Relaxed structures: Cu2GeSe3

In Cu2GeSe3, one Ge atom in 5 was replaced by P, Mn or Co. All runs used one cell of 30 atoms, in which the atoms and the lattice relaxed.

Cu2GeSe3 (Cm), relaxed in PBEsol:
{"group": "Cm", "cell": {"a": 6.767, "b": 11.66, "c": 3.974, "beta": 125.94}, "sites": [["Cu", "4b", 0.0009, 0.3329, 0.0009], ["Ge", "2a", 0.472, 0.5, 0.9721], ["Se", "2a", 0.2499, 0, 0.7499], ["Se", "4b", 0.2344, 0.3282, 0.7343]]}

P substituting for Ge in Cu2GeSe3 (Cm), 1 in 5, relaxed in PBEsol:
30
Lattice="-6.0612 5.7868 -2.6901 -6.0612 -5.7868 -2.6901 -8.0878 0 5.3938" pbc="T T T"
Se -10.173 0 -4.027
Cu -10.084 -1.937 -2.634
Cu -10.084 1.937 -2.634
Se -4.053 -2.001 -1.46
Se -4.053 2.001 -1.46
Se -8.049 -2.013 -1.41
Se -12.113 -1.85 -1.37
Se -12.113 1.85 -1.37
Se -8.049 2.013 -1.41
Ge -4.019 0 -0.168
Ge -16.275 0 -0.119
Ge -7.98 0 -0.13
Cu -12.133 -3.803 -0.002
P -12.111 0 0.015
Cu -12.133 3.803 -0.002
Cu -8.072 -3.884 0.069
Cu -8.072 3.884 0.069
Se -14.157 -3.794 1.226
Se -14.157 3.794 1.226
Se -10.126 -3.801 1.251
Se -14.292 0 1.276
Se -9.99 0 1.259
Se -2.018 0 1.326
Se -10.126 3.801 1.251
Se -5.993 0 1.351
Cu -14.16 -1.914 2.678
Cu -10.122 -1.907 2.688
Cu -14.16 1.914 2.678
Cu -10.122 1.907 2.688
Ge -8.109 0 5.223

Mn substituting for Ge in Cu2GeSe3 (Cm), 1 in 5, spin-polarized, relaxed in PBEsol:
30
Lattice="-5.8791 5.8161 -2.7637 -5.8791 -5.8161 -2.7637 -7.8359 0 5.5213" pbc="T T T"
Se -13.71 0 -4.13
Se -9.807 0 -4.137
Cu -9.83 -1.97 -2.778
Cu -5.898 -1.926 -2.759
Cu -5.898 1.926 -2.759
Cu -9.83 1.97 -2.778
Se -7.863 -1.996 -1.462
Se -3.912 -1.991 -1.483
Se -7.863 1.996 -1.462
Se -3.912 1.991 -1.483
Se -11.761 -1.942 -1.446
Se -11.761 1.942 -1.446
Ge -3.909 0 -0.162
Cu -11.749 -3.842 -0.053
Ge -15.661 0 -0.14
Mn -11.753 0 -0.083
Ge -7.871 0 -0.136
Cu -11.749 3.842 -0.053
Cu -7.822 -3.848 0.001
Cu -7.822 3.848 0.001
Se -13.691 -3.796 1.304
Se -9.8 -3.817 1.295
Se -13.691 3.796 1.304
Se -9.8 3.817 1.295
Se -13.735 0 1.36
Se -9.781 0 1.374
Se -5.877 0 1.377
Cu -9.766 -1.946 2.752
Cu -9.766 1.946 2.752
Ge -7.831 0 5.351

Co substituting for Ge in Cu2GeSe3 (Cm), 1 in 5, spin-polarized, relaxed in PBEsol:
30
Lattice="-5.8539 5.7957 -2.7533 -5.8539 -5.7957 -2.7533 -7.801 0 5.4977" pbc="T T T"
Se -13.642 0 -4.112
Se -9.746 0 -4.119
Cu -9.799 -1.959 -2.74
Cu -9.799 1.959 -2.74
Se -7.812 -1.982 -1.46
Se -3.91 -1.994 -1.464
Se -7.812 1.982 -1.46
Se -3.91 1.994 -1.464
Se -11.708 -1.876 -1.387
Se -11.708 1.876 -1.387
Ge -3.902 0 -0.151
Cu -11.697 -3.816 -0.06
Ge -15.539 0 -0.126
Co -11.701 0 -0.111
Ge -7.888 0 -0.108
Cu -11.697 3.816 -0.06
Cu -7.763 -3.826 0.01
Cu -7.763 3.826 0.01
Se -13.646 -3.784 1.28
Se -9.75 -3.799 1.286
Se -13.533 0 1.295
Se -9.888 0 1.317
Se -13.646 3.784 1.28
Se -9.75 3.799 1.286
Se -5.869 0 1.381
Cu -13.666 -1.891 2.717
Cu -9.745 -1.913 2.724
Cu -13.666 1.891 2.717
Cu -9.745 1.913 2.724
Ge -7.783 0 5.329
